Relaxed structures: La6Ga2NO

In La6Ga2NO, one La atom in 18 was replaced by Zr or Ce. All runs used one cell of 30 atoms, in which the atoms and the lattice relaxed.

La6Ga2NO (I4/mmm), relaxed in PBEsol:
{"group": "I4/mmm", "cell": {"a": 7.024, "c": 9.936}, "sites": [["Ga", "4d", 0, 0.5, 0.25], ["La", "4e", 0, 0, 0.2517], ["La", "8h", 0.2484, 0.2484, 0.5], ["N", "2b", 0, 0, 0.5], ["O", "2a", 0, 0, 0]]}

Zr substituting for La in La6Ga2NO (I4/mmm), 1 in 18, relaxed in PBEsol:
30
Lattice="0.0029 -4.977 -4.9801 0.0029 -4.977 4.9801 -14.5485 0.0085 4.9801" pbc="T T T"
La -4.845 -4.97 -2.511
La -4.962 -7.486 -0.005
Zr -12.08 -5.293 -0.005
La -2.39 -5.146 -0.005
O -14.275 -4.977 -0.005
N -9.943 -4.992 -0.005
O -4.914 -4.975 -0.005
N -0.004 -4.996 -0.005
La -7.398 -4.841 -0.005
La -4.724 -2.477 -0.005
La -0.068 -2.505 -0.005
Ga -12.126 -7.315 2.376
Ga -7.295 -7.456 2.493
Ga -2.4 -7.456 2.474
La -14.446 -4.979 2.49
La -9.806 -5.001 2.465
La -4.845 -4.97 2.501
Ga -7.298 -2.479 2.477
Ga -2.403 -2.479 2.497
Ga -12.129 -2.338 2.594
La -14.273 -7.464 4.975
La -9.988 -7.508 4.975
La -7.27 -5.148 4.975
O -9.678 -5.009 4.975
N -4.79 -4.977 4.975
La -2.343 -4.848 4.975
La -12.13 -4.679 4.975
La -9.637 -2.488 4.975
La -14.446 -4.979 7.46
La -9.806 -5.001 7.486

Ce substituting for La in La6Ga2NO (I4/mmm), 1 in 18, spin-polarized, relaxed in PBEsol:
30
Lattice="0 -4.967 -4.967 0 -4.967 4.967 -14.8094 0 4.967" pbc="T T T"
La -4.936 -4.967 -2.499
La -4.936 -7.466 0
O -14.747 -4.967 0
Ce -12.316 -4.967 0
N -9.953 -4.967 0
La -7.458 -4.967 0
O -4.955 -4.967 0
La -2.443 -4.967 0
N -0.001 -4.967 0
La -4.936 -2.468 0
Ga -12.338 -7.45 2.483
Ga -7.412 -7.45 2.483
Ga -2.46 -7.45 2.483
La -14.772 -4.967 2.493
La -9.913 -4.967 2.466
La -4.936 -4.967 2.499
Ga -12.338 -2.483 2.483
Ga -7.412 -2.483 2.483
Ga -2.46 -2.483 2.483
La -9.913 -7.468 4.967
La -14.772 -7.441 4.967
La -12.354 -4.967 4.967
O -9.861 -4.967 4.967
La -7.393 -4.967 4.967
N -4.92 -4.967 4.967
La -2.454 -4.967 4.967
La -14.772 -2.493 4.967
La -9.913 -2.466 4.967
La -14.772 -4.967 7.441
La -9.913 -4.967 7.468
